Relaxed structures: MnCuZn2

In MnCuZn2, every Zn atom was replaced by Ag, Cd or Hg. Each began in the structure of MnCuZn2, and the atoms and the lattice relaxed within its symmetry.

MnCuCd2 (P4/mmm), held on the lattice of MnCuZn2, spin-polarized, relaxed in PBE (VASP):
{"group": "P4/mmm", "cell": {"a": 2.713, "c": 7.205}, "sites": [["Cd", "2h", 0.5, 0.5, 0.255], ["Cu", "1b", 0, 0, 0.5], ["Mn", "1a", 0, 0, 0]]}
